Computed properties of Sr2CP2BrI (Cm)

Sr2CP2BrI was built from Ba2CN2BrI (Cm) by replacing Ba by Sr, then replacing N by P.

Method
r2SCAN: meta-GGA DFT (our DFT code), gave the structure
G0W0@r2SCAN: many-body GW (VASP), at the r2SCAN geometry
PBEsol: plane-wave DFT (our DFT code), relaxed for itself

Computing times, on virtual CPUs of a shared AMD EPYC server
Method | k-points | One run
r2SCAN (our DFT code) | 7×7×3 | 94 s on 1 CPU
PBEsol (our DFT code) | 7×7×3 | 52 s on 1 CPU
HSE06 (VASP) | 4×4×2 | not given
G0W0@r2SCAN (VASP) | 4×4×2 | not given
evGW@r2SCAN (VASP) | 4×4×2 | not given
G0W0+BSE (VASP) | 8×8×4 | not given
One run is the wall time to compute the 7-atom cell from scratch, at fixed geometry with those k-points, plus any analysis of its bands, orbitals and charges, which differs between methods. The time of a method with +BSE in its name includes its semilocal bands and screening, but not the run whose gap it borrows.

The cell's proportions changed by 39% as it relaxed. The G0W0@r2SCAN gap is rough, as its basis and k-mesh aren't fully converged. Spin-orbit coupling is left out of the properties listed below, though the crystal holds I. The formation energy's elemental references include the Br2 molecule, diamond-cubic C, the I2 molecule and orthorhombic P.

Structure
The crystal is monoclinic (Cm). Its primitive cell in fractional coordinates:
a, b, c = 5.145, 5.145, 9.919 Å; α, β, γ = 101.67°, 101.67°, 61.47°
C 0.3273 0.3273 0.2045
P 0.4447 0.4447 0.0983
P 0.2058 0.2058 0.3057
Br 0.9522 0.9522 0.5417
I 0.6833 0.6833 0.814
Sr 0.0659 0.0659 0.9788
Sr 0.5873 0.5873 0.4403

Stability
At 0 K, r2SCAN finds no imaginary vibration at the zone centre.

Properties
Band gap (eV): r2SCAN gives 1.69, G0W0@r2SCAN gives 2.87, PBEsol gives 1.31
Formation energy (eV/atom): r2SCAN gives −1.155, PBEsol gives −0.959
Volume per atom (Å³): r2SCAN gives 32.03, PBEsol gives 30.44
Mean static permittivity: r2SCAN gives 9.3, PBEsol gives 10.3

In r2SCAN the gap is indirect; the valence edge is mainly P p; the conduction edge is mainly P p and C p. evGW@r2SCAN tends to overestimate gaps. The self-consistent evGW@r2SCAN in the program VASP gives a band gap of 3.27 eV. The machine-learned potential MACE-MPA-0 has no result, as it relaxes the crystal to another structure. Excitons were added by the Bethe-Salpeter equation (G0W0+BSE, in VASP), on r2SCAN bands moved rigidly to the gap of G0W0@r2SCAN. In tests, such excitons' binding energies lay 10 to 90% above those of published calculations. The ions are held still. In a polar crystal their screening weakens the real binding, at times severalfold if it is well under 1 eV. Too narrow a borrowed gap puts the excitons too low by as much, and an index too high. In G0W0+BSE, the lowest direct exciton's binding energy is 0.93 eV and the lowest bright exciton's energy is 2.65 eV. The binding energy counts from the smallest direct gap, and that exciton is dark or weak.